Relaxed structures: Ge11C

Biaxial strain was applied to Ge11C in the (0001) plane. Positive strain is tensile. The atoms and the rest of the lattice relaxed, so that the only stress is the imposed one.

Ge11C (P3m1), relaxed in PBEsol (GPAW):
{"group": "P3m1", "cell": {"a": 3.908, "c": 19.189}, "sites": [["C", "1a", 0, 0, 0.4973], ["Ge", "1a", 0, 0, 0.3934], ["Ge", "1a", 0, 0, 0.872], ["Ge", "1a", 0, 0, 0.9998], ["Ge", "1b", "1/3", "2/3", 0.0455], ["Ge", "1b", "1/3", "2/3", 0.1732], ["Ge", "1b", "1/3", "2/3", 0.5249], ["Ge", "1b", "1/3", "2/3", 0.6533], ["Ge", "1c", "2/3", "1/3", 0.2192], ["Ge", "1c", "2/3", "1/3", 0.3465], ["Ge", "1c", "2/3", "1/3", 0.6985], ["Ge", "1c", "2/3", "1/3", 0.8264]]}

Ge11C (P3m1), -0.8% biaxial strain in the (0001) plane, relaxed in r2SCAN (VASP):
{"group": "P3m1", "cell": {"a": 3.877, "c": 19.192}, "sites": [["C", "1a", 0, 0, 0.4963], ["Ge", "1a", 0, 0, 0.3926], ["Ge", "1a", 0, 0, 0.8724], ["Ge", "1a", 0, 0, 0.9999], ["Ge", "1b", "1/3", "2/3", 0.0457], ["Ge", "1b", "1/3", "2/3", 0.173], ["Ge", "1b", "1/3", "2/3", 0.5257], ["Ge", "1b", "1/3", "2/3", 0.6537], ["Ge", "1c", "2/3", "1/3", 0.219], ["Ge", "1c", "2/3", "1/3", 0.3459], ["Ge", "1c", "2/3", "1/3", 0.6991], ["Ge", "1c", "2/3", "1/3", 0.8267]]}

Ge11C (P3m1), -0.8% biaxial strain in the (0001) plane, relaxed in PBEsol (GPAW):
{"group": "P3m1", "cell": {"a": 3.877, "c": 19.252}, "sites": [["C", "1a", 0, 0, 0.4973], ["Ge", "1a", 0, 0, 0.3938], ["Ge", "1a", 0, 0, 0.8723], ["Ge", "1a", 0, 0, 0.9995], ["Ge", "1b", "1/3", "2/3", 0.0459], ["Ge", "1b", "1/3", "2/3", 0.173], ["Ge", "1b", "1/3", "2/3", 0.5249], ["Ge", "1b", "1/3", "2/3", 0.6528], ["Ge", "1c", "2/3", "1/3", 0.2196], ["Ge", "1c", "2/3", "1/3", 0.3463], ["Ge", "1c", "2/3", "1/3", 0.6987], ["Ge", "1c", "2/3", "1/3", 0.826]]}

Ge11C (P3m1), +0.8% biaxial strain in the (0001) plane, relaxed in r2SCAN (VASP):
{"group": "P3m1", "cell": {"a": 3.939, "c": 19.084}, "sites": [["C", "1a", 0, 0, 0.4963], ["Ge", "1a", 0, 0, 0.0003], ["Ge", "1a", 0, 0, 0.3922], ["Ge", "1a", 0, 0, 0.8718], ["Ge", "1b", "1/3", "2/3", 0.045], ["Ge", "1b", "1/3", "2/3", 0.1734], ["Ge", "1b", "1/3", "2/3", 0.5258], ["Ge", "1b", "1/3", "2/3", 0.6546], ["Ge", "1c", "2/3", "1/3", 0.2184], ["Ge", "1c", "2/3", "1/3", 0.3463], ["Ge", "1c", "2/3", "1/3", 0.6987], ["Ge", "1c", "2/3", "1/3", 0.8273]]}

Ge11C (P3m1), +0.8% biaxial strain in the (0001) plane, relaxed in PBEsol (GPAW):
{"group": "P3m1", "cell": {"a": 3.94, "c": 19.127}, "sites": [["C", "1a", 0, 0, 0.4972], ["Ge", "1a", 0, 0, 0], ["Ge", "1a", 0, 0, 0.3931], ["Ge", "1a", 0, 0, 0.8717], ["Ge", "1b", "1/3", "2/3", 0.0452], ["Ge", "1b", "1/3", "2/3", 0.1734], ["Ge", "1b", "1/3", "2/3", 0.525], ["Ge", "1b", "1/3", "2/3", 0.6538], ["Ge", "1c", "2/3", "1/3", 0.2189], ["Ge", "1c", "2/3", "1/3", 0.3467], ["Ge", "1c", "2/3", "1/3", 0.6983], ["Ge", "1c", "2/3", "1/3", 0.8268]]}

Ge11C (P3m1), +1.6% biaxial strain in the (0001) plane, relaxed in r2SCAN (VASP):
{"group": "P3m1", "cell": {"a": 3.97, "c": 19.031}, "sites": [["C", "1a", 0, 0, 0.4964], ["Ge", "1a", 0, 0, 0.0005], ["Ge", "1a", 0, 0, 0.392], ["Ge", "1a", 0, 0, 0.8715], ["Ge", "1b", "1/3", "2/3", 0.0447], ["Ge", "1b", "1/3", "2/3", 0.1736], ["Ge", "1b", "1/3", "2/3", 0.5258], ["Ge", "1b", "1/3", "2/3", 0.6549], ["Ge", "1c", "2/3", "1/3", 0.2181], ["Ge", "1c", "2/3", "1/3", 0.3465], ["Ge", "1c", "2/3", "1/3", 0.6985], ["Ge", "1c", "2/3", "1/3", 0.8275]]}

Ge11C (P3m1), +1.6% biaxial strain in the (0001) plane, relaxed in PBEsol (GPAW):
{"group": "P3m1", "cell": {"a": 3.971, "c": 19.066}, "sites": [["C", "1a", 0, 0, 0.4972], ["Ge", "1a", 0, 0, 0.0003], ["Ge", "1a", 0, 0, 0.3928], ["Ge", "1a", 0, 0, 0.8714], ["Ge", "1b", "1/3", "2/3", 0.0448], ["Ge", "1b", "1/3", "2/3", 0.1736], ["Ge", "1b", "1/3", "2/3", 0.525], ["Ge", "1b", "1/3", "2/3", 0.6542], ["Ge", "1c", "2/3", "1/3", 0.2185], ["Ge", "1c", "2/3", "1/3", 0.3469], ["Ge", "1c", "2/3", "1/3", 0.6981], ["Ge", "1c", "2/3", "1/3", 0.8271]]}

Ge11C (P3m1), +1.6% biaxial strain in the (0001) plane, other dimensions held, relaxed in r2SCAN (VASP):
{"group": "P3m1", "cell": {"a": 3.97, "c": 19.137}, "sites": [["C", "1a", 0, 0, 0.4961], ["Ge", "1a", 0, 0, 0.0005], ["Ge", "1a", 0, 0, 0.3921], ["Ge", "1a", 0, 0, 0.8717], ["Ge", "1b", "1/3", "2/3", 0.0449], ["Ge", "1b", "1/3", "2/3", 0.1735], ["Ge", "1b", "1/3", "2/3", 0.5257], ["Ge", "1b", "1/3", "2/3", 0.6547], ["Ge", "1c", "2/3", "1/3", 0.2183], ["Ge", "1c", "2/3", "1/3", 0.3464], ["Ge", "1c", "2/3", "1/3", 0.6986], ["Ge", "1c", "2/3", "1/3", 0.8275]]}

Ge11C (P3m1), +1.6% biaxial strain in the (0001) plane, other dimensions held, relaxed in PBEsol (GPAW):
{"group": "P3m1", "cell": {"a": 3.971, "c": 19.189}, "sites": [["C", "1a", 0, 0, 0.497], ["Ge", "1a", 0, 0, 0.0002], ["Ge", "1a", 0, 0, 0.393], ["Ge", "1a", 0, 0, 0.8716], ["Ge", "1b", "1/3", "2/3", 0.045], ["Ge", "1b", "1/3", "2/3", 0.1735], ["Ge", "1b", "1/3", "2/3", 0.525], ["Ge", "1b", "1/3", "2/3", 0.654], ["Ge", "1c", "2/3", "1/3", 0.2187], ["Ge", "1c", "2/3", "1/3", 0.3468], ["Ge", "1c", "2/3", "1/3", 0.6983], ["Ge", "1c", "2/3", "1/3", 0.827]]}
